Relaxed structures: MgHg2S3

The Mg and Hg atoms of MgHg2S3 were arranged in different patterns on the sites that they share. All patterns used one cell of 12 atoms with 6 of these sites, and the atoms and the lattice relaxed.

MgHg2S3 (Cc), relaxed in r2SCAN+D4 (VASP):
{"group": "Cc", "cell": {"a": 7.115, "b": 12.325, "c": 7.14, "beta": 109.63}, "sites": [["Hg", "4a", 0.0004, 0.2454, 0.5017], ["Hg", "4a", 0.0028, 0.4175, 0.0013], ["Mg", "4a", 0.0005, 0.0823, 0.9993], ["S", "4a", 0.3643, 0.0855, 0.1205], ["S", "4a", 0.3819, 0.2563, 0.6213], ["S", "4a", 0.385, 0.4251, 0.137]]}

MgHg2S3 (Cc), relaxed in LDA (SIESTA):
{"group": "Cc", "cell": {"a": 7.039, "b": 12.182, "c": 7.108, "beta": 110.03}, "sites": [["Hg", "4a", 0.0015, 0.4221, 0.0015], ["Hg", "4a", 0.4981, 0.2606, 0.9981], ["Mg", "4a", 0.4995, 0.4133, 0.5012], ["S", "4a", 0.117, 0.249, 0.8752], ["S", "4a", 0.1177, 0.0722, 0.3646], ["S", "4a", 0.1312, 0.41, 0.3785]]}

MgHg2S3 (Cm), Imm2 order, relaxed in r2SCAN+D4 (VASP):
{"group": "Cm", "cell": {"a": 7.112, "b": 12.327, "c": 4.132, "beta": 125.52}, "sites": [["Hg", "4b", 0.4165, 0.1648, 0.9976], ["Mg", "2a", 0.4112, 0.5, 0.9936], ["S", "2a", 0.1867, 0.5, 0.269], ["S", "4b", 0.1558, 0.1607, 0.2372]]}

MgHg2S3 (Cm), Imm2 order, relaxed in LDA (SIESTA):
{"group": "Cm", "cell": {"a": 7.027, "b": 12.199, "c": 4.131, "beta": 126.0}, "sites": [["Hg", "4b", 0.0786, 0.3369, 0.997], ["Mg", "2a", 0.0792, 0, 0.9975], ["S", "2a", 0.3525, 0.5, 0.2709], ["S", "4b", 0.3248, 0.1633, 0.2432]]}

MgHg2S3 (Cm), Cm order, relaxed in r2SCAN+D4 (VASP):
{"group": "Cm", "cell": {"a": 7.132, "b": 12.353, "c": 7.111, "beta": 109.52}, "sites": [["Hg", "2a", 0.2457, 0, 0.4954], ["Hg", "2a", 0.25, 0.5, 0.0013], ["Hg", "4b", 0.2504, 0.3305, 0.495], ["Mg", "4b", 0.2512, 0.1663, 0.0029], ["S", "2a", 0.1253, 0.5, 0.6197], ["S", "2a", 0.1331, 0, 0.1149], ["S", "4b", 0.1158, 0.3268, 0.114], ["S", "4b", 0.129, 0.1658, 0.6385]]}

MgHg2S3 (Cm), Cm order, relaxed in LDA (SIESTA):
{"group": "Cm", "cell": {"a": 7.082, "b": 12.273, "c": 7.013, "beta": 109.63}, "sites": [["Hg", "2a", 0.2499, 0, 0.498], ["Hg", "2a", 0.2504, 0.5, 0.0008], ["Hg", "4b", 0.2486, 0.3291, 0.4973], ["Mg", "4b", 0.252, 0.1663, 0.0037], ["S", "2a", 0.1264, 0.5, 0.6182], ["S", "2a", 0.1304, 0, 0.1158], ["S", "4b", 0.1183, 0.3286, 0.1147], ["S", "4b", 0.1261, 0.1649, 0.6341]]}
